Relaxed structures: RbMo3Te3

In RbMo3Te3, one Rb atom in 4 was replaced by K or Cs. All runs used one cell of 28 atoms, in which the atoms and the lattice relaxed.

K substituting for Rb in RbMo3Te3 (P63/m), 1 in 4, relaxed in PBEsol (VASP):
{"group": "P-6", "cell": {"a": 9.775, "c": 9.14}, "sites": [["K", "1b", 0, 0, 0.5], ["Mo", "3j", 0.193, 0.6938, 0], ["Mo", "3k", 0.1927, 0.6931, 0.5], ["Mo", "6l", 0.166, 0.5263, 0.2501], ["Rb", "1a", 0, 0, 0], ["Rb", "2i", "2/3", "1/3", 0.2507], ["Te", "3j", 0.39, 0.0224, 0], ["Te", "3k", 0.3874, 0.0219, 0.5], ["Te", "6l", 0.0341, 0.7237, 0.2506]]}
